Relaxed structures: Cs2KCrF6

In Cs2KCrF6, a fraction x of the Cs atoms was replaced by Rb. Every composition used one cell of 10 atoms with 2 of these sites, and the atoms and the lattice relaxed.

Cs2KCrF6 (Fm-3m), spin-polarized, relaxed in PBEsol (VASP):
{"group": "Fm-3m", "cell": {"a": 8.942}, "sites": [["Cr", "4a", 0, 0, 0], ["Cs", "8c", 0.25, 0.25, 0.25], ["F", "24e", 0, 0, 0.2145], ["K", "4b", 0, 0, 0.5]]}

Cs2KCrF6 (Fm-3m), spin-polarized, relaxed in PBEsol+U (Quantum ESPRESSO):
{"group": "Fm-3m", "cell": {"a": 8.966}, "sites": [["Cr", "4a", 0, 0, 0], ["Cs", "8c", 0.25, 0.25, 0.25], ["F", "24e", 0, 0, 0.2159], ["K", "4b", 0, 0, 0.5]]}

CsRbKCrF6 (F-43m), spin-polarized, relaxed in PBEsol+U (Quantum ESPRESSO):
{"group": "F-43m", "cell": {"a": 8.897}, "sites": [["Cr", "4a", 0, 0, 0], ["Cs", "4c", 0.25, 0.25, 0.25], ["F", "24f", 0, 0, 0.2171], ["K", "4b", 0, 0, 0.5], ["Rb", "4d", 0.25, 0.25, 0.75]]}

Rb2KCrF6 (Fm-3m), spin-polarized, relaxed in PBEsol (VASP):
{"group": "Fm-3m", "cell": {"a": 8.789}, "sites": [["Cr", "4a", 0, 0, 0], ["F", "24e", 0, 0, 0.2172], ["K", "4b", 0, 0, 0.5], ["Rb", "8c", 0.25, 0.25, 0.25]]}

Rb2KCrF6 (Fm-3m), spin-polarized, relaxed in PBEsol+U (Quantum ESPRESSO):
{"group": "Fm-3m", "cell": {"a": 8.82}, "sites": [["Cr", "4a", 0, 0, 0], ["F", "24e", 0, 0, 0.2184], ["K", "4b", 0, 0, 0.5], ["Rb", "8c", 0.25, 0.25, 0.25]]}

Rb2KCrF6 (Fm-3m), spin-polarized, relaxed in r2SCAN (VASP):
{"group": "Fm-3m", "cell": {"a": 8.81}, "sites": [["Cr", "4a", 0, 0, 0], ["F", "24e", 0, 0, 0.2173], ["K", "4b", 0, 0, 0.5], ["Rb", "8c", 0.25, 0.25, 0.25]]}
